Relaxed structures: Ti2VIr3

Films of Ti2VIr3 were cut with (110) or (101) faces. Each has the bulk's composition, and bare surfaces. Indices refer to the conventional cell of the ordered crystal (P4/mmm). On the tetragonal axes of the simpler crystal in which Ti and V aren't told apart, (110) is of the type {110} and (101) is of the type {301}. The in-plane lattice was held at the bulk's, and all atoms relaxed.

Ti2VIr3 (P4/mmm), relaxed in r2SCAN (VASP):
{"group": "P4/mmm", "cell": {"a": 2.863, "c": 10.626}, "sites": [["Ir", "1d", 0.5, 0.5, 0.5], ["Ir", "2h", 0.5, 0.5, 0.1603], ["Ti", "2g", 0, 0, 0.3318], ["V", "1a", 0, 0, 0]]}

Ti2VIr3 (P4/mmm), relaxed in PBEsol (VASP):
{"group": "P4/mmm", "cell": {"a": 2.839, "c": 10.588}, "sites": [["Ir", "1d", 0.5, 0.5, 0.5], ["Ir", "2h", 0.5, 0.5, 0.1604], ["Ti", "2g", 0, 0, 0.3322], ["V", "1a", 0, 0, 0]]}

The (110) surface of Ti2VIr3 (P4/mmm), 8.0 Å film, relaxed in r2SCAN (VASP):
24
Lattice="10.6268 0 0 0 4.0494 0 0 0 19.0235" pbc="T T F"
Ti 3.617 2.025 6.138
Ti 7.01 2.025 6.138
Ir 5.313 0 6.434
Ir 1.645 0 6.664
Ir 8.982 0 6.664
V 0 2.025 6.919
Ti 3.605 0 8.347
Ti 7.022 0 8.347
Ir 5.313 2.025 8.443
Ir 2.015 2.025 8.522
Ir 8.611 2.025 8.522
V 0 0 8.732
V 0 2.025 10.291
Ir 2.015 0 10.501
Ir 8.611 0 10.501
Ir 5.313 0 10.581
Ti 3.605 2.025 10.677
Ti 7.022 2.025 10.677
V 0 0 12.104
Ir 1.645 2.025 12.359
Ir 8.982 2.025 12.359
Ir 5.313 2.025 12.589
Ti 3.617 0 12.885
Ti 7.01 0 12.885

The (110) surface of Ti2VIr3 (P4/mmm), 8.0 Å film, relaxed in PBEsol (VASP):
24
Lattice="10.5877 0 0 0 4.0154 0 0 0 19.0235" pbc="T T F"
Ti 3.584 2.008 6.182
Ti 7.004 2.008 6.182
Ir 5.294 0 6.461
Ir 1.671 0 6.68
Ir 8.916 0 6.68
V 0 2.008 6.904
Ti 3.594 0 8.366
Ti 6.994 0 8.366
Ir 1.975 2.008 8.536
Ir 5.294 2.008 8.452
Ir 8.612 2.008 8.536
V 0 0 8.712
V 0 2.008 10.312
Ir 1.975 0 10.488
Ir 8.612 0 10.488
Ir 5.294 0 10.572
Ti 3.594 2.008 10.658
Ti 6.994 2.008 10.658
V 0 0 12.119
Ir 1.671 2.008 12.344
Ir 8.916 2.008 12.344
Ir 5.294 2.008 12.562
Ti 3.584 0 12.841
Ti 7.004 0 12.841

The (101) surface of Ti2VIr3 (P4/mmm), 11.0 Å film, relaxed in r2SCAN (VASP):
24
Lattice="11.0058 0 0 0 2.8634 0 0 0 23.0911" pbc="T T F"
Ti 7.008 0 6.414
Ir 1.239 1.432 6.648
Ir 5.208 1.432 7.462
V 10.373 0 7.723
Ti 2.947 0 7.931
Ir 8.204 1.432 8.186
Ir 0.891 1.432 9.317
Ti 6.194 0 9.376
V 9.691 0 9.976
Ir 3.879 1.432 10.05
Ir 7.71 1.432 11.107
Ti 1.983 0 11.182
Ti 5.331 0 11.909
Ir 10.611 1.432 11.984
Ir 3.435 1.432 13.041
V 8.63 0 13.115
Ti 1.12 0 13.716
Ir 6.423 1.432 13.774
Ir 10.116 1.432 14.905
Ti 4.368 0 15.16
V 7.947 0 15.368
Ir 2.107 1.432 15.629
Ir 6.076 1.432 16.443
Ti 0.306 0 16.677

The (101) surface of Ti2VIr3 (P4/mmm), 11.0 Å film, relaxed in PBEsol (VASP):
24
Lattice="10.9618 0 0 0 2.8393 0 0 0 23.0911" pbc="T T F"
Ti 6.992 0 6.457
Ir 1.236 1.42 6.677
Ir 5.186 1.42 7.489
V 10.328 0 7.72
Ti 2.941 0 7.946
Ir 8.173 1.42 8.231
Ir 0.876 1.42 9.318
Ti 6.167 0 9.4
V 9.651 0 9.986
Ir 3.863 1.42 10.057
Ir 7.676 1.42 11.117
Ti 1.972 0 11.179
Ti 5.313 0 11.912
Ir 10.571 1.42 11.975
Ir 3.422 1.42 13.034
V 8.596 0 13.105
Ti 1.118 0 13.691
Ir 6.409 1.42 13.773
Ir 10.074 1.42 14.86
Ti 4.345 0 15.145
V 7.919 0 15.371
Ir 2.099 1.42 15.602
Ir 6.049 1.42 16.414
Ti 0.294 0 16.634
